Relaxed structures: NiZnInSb

Biaxial strain was applied to NiZnInSb in the (0001) plane. Positive strain is tensile. Indices refer to the conventional cell of the ordered crystal (P3m1). The atoms and the rest of the lattice relaxed, so that the only stress is the imposed one.

NiZnInSb (P3m1), +0.5% biaxial strain in the (0001) plane, relaxed in PBE (VASP):
{"group": "P3m1", "cell": {"a": 4.264, "c": 5.067}, "sites": [["In", "1b", "1/3", "2/3", 0.2088], ["Ni", "1a", 0, 0, 0.9966], ["Sb", "1c", "2/3", "1/3", 0.7975], ["Zn", "1a", 0, 0, 0.4972]]}

NiZnInSb (P3m1), +1% biaxial strain in the (0001) plane, relaxed in PBE (VASP):
{"group": "P3m1", "cell": {"a": 4.285, "c": 5.053}, "sites": [["In", "1b", "1/3", "2/3", 0.2078], ["Ni", "1a", 0, 0, 0.997], ["Sb", "1c", "2/3", "1/3", 0.798], ["Zn", "1a", 0, 0, 0.4972]]}

NiZnInSb (P3m1), +1.5% biaxial strain in the (0001) plane, relaxed in PBE (VASP):
{"group": "P3m1", "cell": {"a": 4.306, "c": 5.039}, "sites": [["In", "1b", "1/3", "2/3", 0.2067], ["Ni", "1a", 0, 0, 0.9974], ["Sb", "1c", "2/3", "1/3", 0.7986], ["Zn", "1a", 0, 0, 0.4973]]}

NiZnInSb (P3m1), +1.5% biaxial strain in the (0001) plane, other dimensions held, relaxed in PBE (VASP):
{"group": "P3m1", "cell": {"a": 4.306, "c": 5.082}, "sites": [["In", "1b", "1/3", "2/3", 0.206], ["Ni", "1a", 0, 0, 0.9972], ["Sb", "1c", "2/3", "1/3", 0.7993], ["Zn", "1a", 0, 0, 0.4974]]}
